Relaxed structures: NbRu4Al3

In NbRu4Al3, every Nb atom was replaced by Ta or W. Each began in the structure of NbRu4Al3, and the atoms and the lattice relaxed within its symmetry.

NbRu4Al3 (Pmmm), relaxed in PBEsol (our DFT code):
{"group": "Pmmm", "cell": {"a": 3.059, "b": 4.267, "c": 8.456}, "sites": [["Al", "1c", 0, 0, 0.5], ["Al", "2r", 0, 0.5, 0.2557], ["Nb", "1a", 0, 0, 0], ["Ru", "1f", 0.5, 0.5, 0], ["Ru", "1h", 0.5, 0.5, 0.5], ["Ru", "2s", 0.5, 0, 0.2515]]}

NbRu4Al3 (Pmmm), relaxed in LDA (VASP):
{"group": "Pmmm", "cell": {"a": 3.048, "b": 4.25, "c": 8.42}, "sites": [["Al", "1c", 0, 0, 0.5], ["Al", "2r", 0, 0.5, 0.256], ["Nb", "1a", 0, 0, 0], ["Ru", "1f", 0.5, 0.5, 0], ["Ru", "1h", 0.5, 0.5, 0.5], ["Ru", "2s", 0.5, 0, 0.2528]]}

NbRu4Al3 (Pmmm), relaxed in MS1 (VASP):
{"group": "Pmmm", "cell": {"a": 3.068, "b": 4.28, "c": 8.487}, "sites": [["Al", "1c", 0, 0, 0.5], ["Al", "2r", 0, 0.5, 0.2564], ["Nb", "1a", 0, 0, 0], ["Ru", "1f", 0.5, 0.5, 0], ["Ru", "1h", 0.5, 0.5, 0.5], ["Ru", "2s", 0.5, 0, 0.2512]]}

NbRu4Al3 (Pmmm), relaxed in SCAN (VASP):
{"group": "Pmmm", "cell": {"a": 3.052, "b": 4.269, "c": 8.458}, "sites": [["Al", "1c", 0, 0, 0.5], ["Al", "2r", 0, 0.5, 0.2571], ["Nb", "1a", 0, 0, 0], ["Ru", "1f", 0.5, 0.5, 0], ["Ru", "1h", 0.5, 0.5, 0.5], ["Ru", "2s", 0.5, 0, 0.2531]]}

TaRu4Al3 (Pmmm), relaxed in PBEsol (our DFT code):
{"group": "Pmmm", "cell": {"a": 3.058, "b": 4.27, "c": 8.46}, "sites": [["Al", "1c", 0, 0, 0.5], ["Al", "2r", 0, 0.5, 0.2556], ["Ru", "1f", 0.5, 0.5, 0], ["Ru", "1h", 0.5, 0.5, 0.5], ["Ru", "2s", 0.5, 0, 0.2516], ["Ta", "1a", 0, 0, 0]]}

TaRu4Al3 (Pmmm), relaxed in LDA (VASP):
{"group": "Pmmm", "cell": {"a": 3.043, "b": 4.249, "c": 8.416}, "sites": [["Al", "1c", 0, 0, 0.5], ["Al", "2r", 0, 0.5, 0.2558], ["Ru", "1f", 0.5, 0.5, 0], ["Ru", "1h", 0.5, 0.5, 0.5], ["Ru", "2s", 0.5, 0, 0.252], ["Ta", "1a", 0, 0, 0]]}

TaRu4Al3 (Pmmm), relaxed in SCAN (VASP):
{"group": "Pmmm", "cell": {"a": 3.042, "b": 4.261, "c": 8.446}, "sites": [["Al", "1c", 0, 0, 0.5], ["Al", "2r", 0, 0.5, 0.2564], ["Ru", "1f", 0.5, 0.5, 0], ["Ru", "1h", 0.5, 0.5, 0.5], ["Ru", "2s", 0.5, 0, 0.2515], ["Ta", "1a", 0, 0, 0]]}
